Relaxed structures: Rb2LaBiS4

One point defect at a time was put into Rb2LaBiS4: S vacancy (next to 1 Bi and 2 La); S vacancy (next to 2 Bi and 1 La); Bi-on-La antisite. The perfect cell has 32 atoms. Its lattice was held, and the atoms relaxed.

Rb2LaBiS4 (P2/m), relaxed in r2SCAN+D4:
{"group": "P2/m", "cell": {"a": 7.312, "b": 4.229, "c": 8.023, "beta": 107.69}, "sites": [["Bi", "1g", 0.5, 0, 0.5], ["La", "1f", 0, 0.5, 0.5], ["Rb", "1a", 0, 0, 0], ["Rb", "1e", 0.5, 0.5, 0], ["S", "2m", 0.2378, 0, 0.7015], ["S", "2n", 0.2698, 0.5, 0.2986]]}

A neutral S vacancy (next to 1 Bi and 2 La) in Rb2LaBiS4 (P2/m), 32-atom cell, relaxed in HSE06:
31
Lattice="4.8796 0 7.6791 -7.3245 8.4705 -0.0041 -7.3245 -8.4705 -0.0041" pbc="T T T"
Rb -7.233 -4.213 0.029
Rb -3.621 -2.163 0.022
Rb -10.985 -2.051 0.035
Rb -10.985 2.051 0.035
Rb -3.621 2.163 0.022
Rb -7.233 4.213 0.029
S -9.467 0 2.14
S -6.184 -6.428 2.285
S -2.425 -4.251 2.26
S -6.041 -2.011 2.297
S -2.505 0 2.339
S -6.041 2.011 2.297
S -2.425 4.251 2.26
S -6.184 6.428 2.285
La -1.283 -2.216 3.748
Bi -5.004 0 3.731
La -1.283 2.216 3.748
La -8.568 -2.051 3.785
La -8.568 2.051 3.785
Bi 1.874 0 3.858
Bi -4.804 -4.267 4.007
Bi -4.804 4.267 4.007
S -3.681 -6.208 5.426
S -7.249 -4.271 5.353
S -3.637 -2.222 5.403
S -7.341 0 5.387
S -3.637 2.222 5.403
S -7.249 4.271 5.353
S -3.681 6.208 5.426
Rb -2.376 0 7.628
Rb 4.803 0 7.622

A neutral S vacancy (next to 1 Bi and 2 La) in Rb2LaBiS4 (P2/m), 32-atom cell, relaxed in PBEsol:
31
Lattice="4.8381 0 7.5724 -7.2622 8.3989 -0.004 -7.2622 -8.3989 -0.004" pbc="T T T"
Rb -3.605 -2.13 0.008
Rb -10.883 -2.038 0.034
Rb -10.883 2.038 0.034
Rb -3.605 2.13 0.008
S -9.341 0 2.082
S -2.441 -4.205 2.238
S -2.441 4.205 2.238
S -6.099 -6.276 2.267
S -5.994 -2.093 2.273
S -2.43 0 2.282
S -5.994 2.093 2.273
S -6.099 6.276 2.267
La -1.267 -2.189 3.715
La -8.498 -2.039 3.742
La -8.498 2.039 3.742
La -1.267 2.189 3.715
Bi -4.852 -4.236 3.84
Bi -4.877 0 3.776
Bi -4.852 4.236 3.84
Bi 2.033 0 3.898
S -3.682 -6.28 5.325
S -7.249 -4.221 5.304
S -3.608 -2.098 5.328
S -7.243 0 5.32
S -3.608 2.098 5.328
S -7.249 4.221 5.304
S -3.682 6.28 5.325
Rb -2.267 0 7.541
Rb -2.412 -4.185 7.566
Rb 4.827 0 7.554
Rb -2.412 4.185 7.566

A neutral S vacancy (next to 1 Bi and 2 La) in Rb2LaBiS4 (P2/m), 32-atom cell, relaxed in r2SCAN:
31
Lattice="4.8866 0 7.677 -7.3364 8.4874 -0.0032 -7.3364 -8.4874 -0.0032" pbc="T T T"
Rb -7.256 -4.221 0.03
Rb -3.635 -2.157 0.015
Rb -11.004 -2.057 0.033
Rb -11.004 2.057 0.033
Rb -3.635 2.157 0.015
Rb -7.256 4.221 0.03
S -9.468 0 2.122
S -6.182 -6.419 2.293
S -2.441 -4.255 2.253
S -6.05 -2.043 2.298
S -2.493 0 2.324
S -6.05 2.043 2.298
S -2.441 4.255 2.253
S -6.182 6.419 2.293
La -1.287 -2.217 3.752
La -8.588 -2.057 3.783
Bi -4.994 0 3.758
La -8.588 2.057 3.783
La -1.287 2.217 3.752
Bi 1.922 0 3.884
Bi -4.837 -4.276 3.983
Bi -4.837 4.276 3.983
S -3.693 -6.244 5.427
S -7.28 -4.274 5.364
S -3.647 -2.197 5.409
S -7.346 0 5.392
S -3.647 2.197 5.409
S -7.28 4.274 5.364
S -3.693 6.244 5.427
Rb -2.345 0 7.619
Rb 4.824 0 7.625

A neutral S vacancy (next to 1 Bi and 2 La) in Rb2LaBiS4 (P2/m), 32-atom cell, relaxed in r2SCAN+D4:
31
Lattice="4.8705 0 7.6462 -7.3117 8.4575 -0.0035 -7.3117 -8.4575 -0.0035" pbc="T T T"
Rb -7.238 -4.208 0.028
Rb -10.967 -2.053 0.032
Rb -3.63 -2.139 0.009
Rb -10.967 2.053 0.032
Rb -3.63 2.139 0.009
Rb -7.238 4.208 0.028
S -9.435 0 2.101
S -2.439 -4.234 2.239
S -2.439 4.234 2.239
S -6.151 -6.388 2.283
S -6.03 -2.047 2.287
S -2.48 0 2.306
S -6.03 2.047 2.287
S -6.151 6.388 2.283
La -1.28 -2.204 3.741
La -1.28 2.204 3.741
La -8.562 -2.052 3.768
Bi -4.969 0 3.757
La -8.562 2.052 3.768
Bi 1.936 0 3.879
Bi -4.829 -4.26 3.955
Bi -4.829 4.26 3.955
S -3.685 -6.234 5.408
S -7.263 -4.257 5.351
S -3.636 -2.176 5.392
S -7.317 0 5.375
S -3.636 2.176 5.392
S -7.263 4.257 5.351
S -3.685 6.234 5.408
Rb -2.319 0 7.585
Rb 4.817 0 7.599

A neutral S vacancy (next to 2 Bi and 1 La) in Rb2LaBiS4 (P2/m), 32-atom cell, relaxed in HSE06:
31
Lattice="4.8796 0 7.6791 -7.3245 8.4705 -0.0041 -7.3245 -8.4705 -0.0041" pbc="T T T"
Rb -7.29 0.027 0.048
Rb -3.708 2.118 0.035
Rb -7.29 4.209 0.048
S -2.472 -4.27 2.312
S -6.061 -2.172 2.323
S -9.797 0.035 2.308
S -2.407 0.026 2.267
S -6.092 2.118 2.299
S -2.407 4.209 2.267
S -6.061 6.408 2.323
Bi -4.932 -8.175 3.802
Bi -4.932 -4.531 3.802
La -8.549 -2.141 3.817
La -1.224 -2.094 3.821
La -8.466 2.118 3.776
Bi -4.898 -0.12 3.86
Bi -4.898 4.356 3.86
La -1.427 2.118 3.958
S -7.286 -4.303 5.329
S 0.039 0.068 5.333
S -3.704 -6.353 5.408
S -3.629 -1.959 5.402
S -7.286 -0.024 5.374
S -3.74 2.118 5.41
S -7.286 4.26 5.374
S -3.629 6.194 5.402
Rb -2.489 -4.105 7.588
Rb -2.489 8.341 7.588
Rb -6.09 -2.133 7.664
Rb 1.235 -2.103 7.668
Rb -6.079 2.118 7.661

A neutral S vacancy (next to 2 Bi and 1 La) in Rb2LaBiS4 (P2/m), 32-atom cell, relaxed in PBEsol:
31
Lattice="4.8381 0 7.5724 -7.2622 8.3989 -0.004 -7.2622 -8.3989 -0.004" pbc="T T T"
Rb -7.229 0.015 0.045
Rb -3.667 2.1 0.014
Rb -7.229 4.185 0.045
S -2.393 0.029 2.229
S -2.393 4.171 2.229
S -2.444 -4.228 2.261
S -6.013 -2.162 2.274
S -9.707 0.028 2.257
S -6.033 2.1 2.263
S -6.013 6.362 2.274
Bi -4.886 -8.159 3.746
Bi -4.886 -4.44 3.746
La -8.422 2.1 3.742
La -8.478 -2.116 3.769
La -1.216 -2.083 3.773
Bi -4.847 -0.087 3.798
Bi -4.847 4.286 3.798
La -1.38 2.1 3.89
S -7.244 -4.251 5.273
S -3.6 -1.977 5.334
S -7.239 -0.016 5.311
S 0.018 0.051 5.277
S -3.69 2.1 5.35
S -7.239 4.215 5.311
S -3.6 6.176 5.334
S -3.651 -6.299 5.35
Rb -2.462 -4.093 7.494
Rb -2.462 8.293 7.494
Rb -6.038 -2.115 7.55
Rb 1.224 -2.084 7.554
Rb -6.046 2.1 7.564

A neutral S vacancy (next to 2 Bi and 1 La) in Rb2LaBiS4 (P2/m), 32-atom cell, relaxed in r2SCAN:
31
Lattice="4.8866 0 7.677 -7.3364 8.4874 -0.0032 -7.3364 -8.4874 -0.0032" pbc="T T T"
Rb -7.294 0.026 0.05
Rb -3.71 2.122 0.027
Rb -7.294 4.218 0.05
S -2.473 -4.275 2.296
S -6.072 -2.175 2.313
S -9.809 0.031 2.293
S -2.413 0.028 2.26
S -6.098 2.122 2.299
S -2.413 4.216 2.26
S -6.072 6.418 2.313
Bi -4.945 -8.211 3.794
Bi -4.945 -4.521 3.794
La -8.567 -2.141 3.819
La -1.23 -2.102 3.822
La -8.493 2.122 3.782
Bi -4.904 -0.108 3.862
Bi -4.904 4.352 3.862
La -1.415 2.122 3.952
S -7.303 -4.306 5.339
S 0.033 0.062 5.342
S -3.707 -6.366 5.41
S -3.632 -1.965 5.414
S -7.306 -0.021 5.384
S -3.737 2.122 5.422
S -7.306 4.264 5.384
S -3.632 6.209 5.414
Rb -2.493 -4.124 7.59
Rb -2.493 8.367 7.59
Rb -6.1 -2.14 7.66
Rb 1.236 -2.103 7.663
Rb -6.104 2.122 7.665

A neutral S vacancy (next to 2 Bi and 1 La) in Rb2LaBiS4 (P2/m), 32-atom cell, relaxed in r2SCAN+D4:
31
Lattice="4.8705 0 7.6462 -7.3117 8.4575 -0.0035 -7.3117 -8.4575 -0.0035" pbc="T T T"
Rb -7.27 0.024 0.048
Rb -3.696 2.114 0.024
Rb -7.27 4.205 0.048
S -2.406 0.029 2.245
S -2.406 4.2 2.245
S -2.465 -4.259 2.276
S -6.052 -2.167 2.296
S -9.777 0.03 2.273
S -6.074 2.114 2.285
S -6.052 6.396 2.296
Bi -4.931 -8.187 3.775
Bi -4.931 -4.5 3.775
La -8.539 -2.131 3.803
La -1.228 -2.098 3.806
Bi -4.885 -0.103 3.846
La -8.468 2.114 3.767
Bi -4.885 4.332 3.846
La -1.403 2.114 3.933
S -7.28 -4.287 5.325
S 0.032 0.058 5.328
S -3.693 -6.343 5.393
S -3.621 -1.967 5.397
S -7.282 -0.019 5.368
S -3.723 2.114 5.407
S -7.282 4.248 5.368
S -3.621 6.195 5.397
Rb -2.478 -4.119 7.566
Rb -6.078 -2.135 7.627
Rb 1.233 -2.094 7.631
Rb -6.094 2.114 7.639
Rb -2.478 8.348 7.566

A neutral Bi-on-La antisite in Rb2LaBiS4 (P2/m), 32-atom cell, relaxed in HSE06:
{"group": "C2/m", "cell": {"a": 14.649, "b": 16.941, "c": 9.098, "beta": 122.47}, "sites": [["Bi", "2d", 0, 0.5, 0.5], ["Bi", "8j", 0.2498, 0.1247, 0.4993], ["La", "2c", 0, 0, 0.5], ["La", "4h", 0, 0.2522, 0.5], ["Rb", "2a", 0, 0, 0], ["Rb", "2b", 0, 0.5, 0], ["Rb", "4g", 0, 0.2512, 0], ["Rb", "8j", 0.2493, 0.3757, 0.9984], ["S", "4i", 0.232, 0.5, 0.6976], ["S", "4i", 0.2347, 0, 0.6983], ["S", "8j", 0.0177, 0.3772, 0.3017], ["S", "8j", 0.0198, 0.1253, 0.301], ["S", "8j", 0.2354, 0.2498, 0.6989]]}

A neutral Bi-on-La antisite in Rb2LaBiS4 (P2/m), 32-atom cell, relaxed in PBEsol:
{"group": "C2/m", "cell": {"a": 14.524, "b": 16.798, "c": 8.986, "beta": 122.61}, "sites": [["Bi", "2d", 0, 0.5, 0.5], ["Bi", "8j", 0.2497, 0.1248, 0.4994], ["La", "2c", 0, 0, 0.5], ["La", "4h", 0, 0.252, 0.5], ["Rb", "2a", 0, 0, 0], ["Rb", "2b", 0, 0.5, 0], ["Rb", "4g", 0, 0.251, 0], ["Rb", "8j", 0.2494, 0.3756, 0.9988], ["S", "4i", 0.2331, 0.5, 0.7012], ["S", "4i", 0.2351, 0, 0.7012], ["S", "8j", 0.0167, 0.3767, 0.2989], ["S", "8j", 0.0182, 0.1253, 0.2991], ["S", "8j", 0.2357, 0.2499, 0.7018]]}

A neutral Bi-on-La antisite in Rb2LaBiS4 (P2/m), 32-atom cell, relaxed in r2SCAN:
{"group": "C2/m", "cell": {"a": 14.673, "b": 16.975, "c": 9.1, "beta": 122.5}, "sites": [["Bi", "2d", 0, 0.5, 0.5], ["Bi", "8j", 0.2498, 0.1247, 0.4993], ["La", "2c", 0, 0, 0.5], ["La", "4h", 0, 0.2521, 0.5], ["Rb", "2a", 0, 0, 0], ["Rb", "2b", 0, 0.5, 0], ["Rb", "4g", 0, 0.2513, 0], ["Rb", "8j", 0.2494, 0.3757, 0.9986], ["S", "4i", 0.2325, 0.5, 0.6993], ["S", "4i", 0.2351, 0, 0.6998], ["S", "8j", 0.0172, 0.3771, 0.3003], ["S", "8j", 0.0189, 0.1253, 0.2996], ["S", "8j", 0.2357, 0.2498, 0.7006]]}

A neutral Bi-on-La antisite in Rb2LaBiS4 (P2/m), 32-atom cell, relaxed in r2SCAN+D4:
{"group": "C2/m", "cell": {"a": 14.623, "b": 16.915, "c": 9.066, "beta": 122.52}, "sites": [["Bi", "2d", 0, 0.5, 0.5], ["Bi", "8j", 0.2499, 0.1247, 0.4993], ["La", "2c", 0, 0, 0.5], ["La", "4h", 0, 0.252, 0.5], ["Rb", "2a", 0, 0, 0], ["Rb", "2b", 0, 0.5, 0], ["Rb", "4g", 0, 0.2514, 0], ["Rb", "8j", 0.2495, 0.3757, 0.9988], ["S", "4i", 0.2328, 0.5, 0.7003], ["S", "4i", 0.2354, 0, 0.7008], ["S", "8j", 0.0169, 0.3771, 0.2993], ["S", "8j", 0.0186, 0.1254, 0.2986], ["S", "8j", 0.236, 0.2498, 0.7015]]}
